Computed properties of Y2Sc3GaN6 (Pm)

The starting structure is that of ScN (Fm-3m), with 1/6 of the Sc replaced by Ga and 1/3 of the Sc replaced by Y in one ordered arrangement.

Method
The geometry is from HSE06 (VASP, 520 eV cutoff) under symmetry constraints. Single-point runs followed with G0W0@r2SCAN (VASP). Values from r2SCAN (VASP) follow a separate relaxation.

Computing times, on virtual CPUs of a shared AMD EPYC server
Method | k-points | One run
HSE06 (VASP) | 3×5×2 | 14 min on 16 CPUs
r2SCAN (VASP) | 4×8×3 | 3.3 min on 2 CPUs
LAK (VASP) | 4×8×3 | 7.7 min on 1 CPU
mTASK (VASP) | 4×8×3 | 33 min on 1 CPU
B1WC (VASP) | 3×4×2 | 6.5 min on 16 CPUs
G0W0@r2SCAN (VASP) | 3×4×2 | 13 min on 16 CPUs
evGW@r2SCAN (VASP) | 2×4×2 | 23 min on 16 CPUs
One run is the wall time to compute the 12-atom cell from scratch, at fixed geometry with those k-points, plus any analysis of its bands, orbitals and charges, which differs between methods. Semilocal runs correct the energies, forces and stresses of HSE06 (VASP) for a coarse k-mesh, and a single run's time leaves them out.

The G0W0@r2SCAN gap is rough, as its basis and k-mesh aren't fully converged. The HSE06 k-mesh is coarse, which can put its gap about 0.05 eV off.

Structure
The crystal is monoclinic (Pm). Its primitive cell in fractional coordinates:
a, b, c = 5.67, 3.237, 7.918 Å; α, β, γ = 90°, 88.98°, 90°
N 0.6578 0 0.8542
N 0.1611 0.5 0.8466
N 0.0039 0 0.4903
N 0.8473 0.5 0.1716
N 0.5027 0.5 0.4871
N 0.3425 0 0.1596
Sc 0.9968 0 0.0089
Sc 0.1713 0.5 0.325
Sc 0.6685 0 0.3209
Ga 0.4854 0.5 0.9987
Y 0.3323 0 0.6682
Y 0.8304 0.5 0.6688

Properties
Property | Method and value
Band gap (eV) | HSE06 gives 1.32, G0W0@r2SCAN gives 1.13, r2SCAN gives 0.73
Formation energy (eV/atom) | HSE06 gives −1.624, r2SCAN gives −1.726
Volume per atom (Å³) | HSE06 gives 12.11, r2SCAN gives 12.24
Harmonic-mean electron mass (m_e) | r2SCAN gives 0.273

In HSE06 the gap is direct; the valence edge is mainly N p; the conduction edge is mainly Sc d and Y d. evGW@r2SCAN tends to overestimate gaps. The self-consistent evGW@r2SCAN in the program VASP gives a band gap of 1.23 eV. Local-orbital PBEsol in the program SIESTA disagrees on the band gap, giving 0.21 eV. PBEsol in the program VASP disagrees on the band gap, giving 0.21 eV.

Stability
At 0 K, the machine-learned potential PET-OMAD-S finds no imaginary vibration in a supercell of 24 atoms.